Orthorhombic TiNbPd14 from first principles

TiNbPd14 was derived from TiPd7 (I4/mmm) by replacing 50% of the Ti by Nb in an ordered pattern.

How was it computed?
The geometry is from r2SCAN (500 eV cutoff) under symmetry constraints. Values from the hybrid HSE06 and PBEsol follow a separate relaxation.

Computing times, on virtual CPUs of a shared AMD EPYC server
Method | k-points | One run
r2SCAN | 6×6×6 | 90 s on 2 CPUs
PBEsol | 6×6×6 | 1.9 min on 1 CPU
r2SCAN+SOC | 6×6×6 | 1.9 min on 6 CPUs
HSE06 | 6×6×6 | 68 s on 16 CPUs
One run is the wall time to compute the 16-atom cell from scratch, at fixed geometry with those k-points, plus any analysis of its bands, orbitals and charges, which differs between methods.

HSE06 tends to make a metal's bands too wide and its moments too large, so a GGA is often nearer to measurement. The density of states is a broadened average over interpolated bands, and can be 20% or more from the value at the Fermi level itself.

Where are the atoms?
The crystal is orthorhombic (Cmmm). Its primitive cell in extended XYZ format, in Å:
16
Lattice="-3.9272 3.9272 0 -3.9267 -3.9267 0 -1.9634 -1.9634 7.78" pbc="T T T"
Nb 0 0 0
Ti -3.927 0 0
Pd -1.963 -1.963 0
Pd -1.964 1.964 0
Pd -3.927 -3.927 3.907
Pd -3.927 0 3.909
Pd -5.89 -1.963 3.871
Pd -1.963 -1.963 3.873
Pd -3.928 1.96 1.882
Pd -3.926 -1.96 1.882
Pd -5.891 -0.003 5.898
Pd -5.889 -3.923 5.898
Pd -5.887 0.001 1.882
Pd -1.967 -0.001 1.882
Pd -7.85 -1.962 5.898
Pd -3.931 -1.964 5.898

What does the calculation predict?
Property | Method and value
Formation energy (eV/atom) | r2SCAN gives −0.350, HSE06 gives −0.441, PBEsol gives −0.346
Volume per atom (Å³) | r2SCAN gives 15.00, HSE06 gives 14.96, PBEsol gives 14.65
Density of states within 0.4 eV of E_F (states/eV per atom) | r2SCAN gives 0.67, HSE06 gives 0.37, PBEsol gives 0.77

It has no band gap in r2SCAN, and the states at the Fermi level are mainly Pd d. It has none in HSE06 either. With 8×8×8 k-points in place of 6×6×6, r2SCAN gives a density of states within 0.4 eV of E_F of 0.74 states/eV per atom.

What is known of its stability?
At 0 K, PBEsol finds no imaginary vibration at the zone centre. Its r2SCAN energy of mixing from TiPd7 and NbPd7 in the I4/mmm structure is −4 meV/atom.